Relaxed structures: Hf2ZrO6

In Hf2ZrO6, every Zr atom was replaced by Ti or Sn. Each began in the structure of Hf2ZrO6, and the atoms and the lattice relaxed within its symmetry.

Hf2ZrO6 (P-3m1), unstable to distortion according to a learned potential, relaxed in r2SCAN (VASP):
{"group": "P-3m1", "cell": {"a": 3.573, "c": 8.752}, "sites": [["Hf", "2d", "1/3", "2/3", 0.665], ["O", "2c", 0, 0, 0.253], ["O", "2d", "1/3", "2/3", 0.4173], ["O", "2d", "1/3", "2/3", 0.9143], ["Zr", "1a", 0, 0, 0]]}

Hf2TiO6 (P-3m1), unstable to distortion according to a learned potential, relaxed in r2SCAN (VASP):
{"group": "P-3m1", "cell": {"a": 3.524, "c": 8.519}, "sites": [["Hf", "2d", "1/3", "2/3", 0.6741], ["O", "2c", 0, 0, 0.2395], ["O", "2d", "1/3", "2/3", 0.4131], ["O", "2d", "1/3", "2/3", 0.926], ["Ti", "1a", 0, 0, 0]]}

Hf2SnO6 (P-3m1), unstable to distortion according to a learned potential, relaxed in r2SCAN (VASP):
{"group": "P-3m1", "cell": {"a": 3.54, "c": 8.904}, "sites": [["Hf", "2d", "1/3", "2/3", 0.6643], ["O", "2c", 0, 0, 0.252], ["O", "2d", "1/3", "2/3", 0.4189], ["O", "2d", "1/3", "2/3", 0.9146], ["Sn", "1a", 0, 0, 0]]}

Hf2TiO6 (P-3m1), held on the lattice of Hf2ZrO6, relaxed in r2SCAN (VASP):
{"group": "P-3m1", "cell": {"a": 3.573, "c": 8.752}, "sites": [["Hf", "2d", "1/3", "2/3", 0.6749], ["O", "2c", 0, 0, 0.2386], ["O", "2d", "1/3", "2/3", 0.4123], ["O", "2d", "1/3", "2/3", 0.9244], ["Ti", "1a", 0, 0, 0]]}
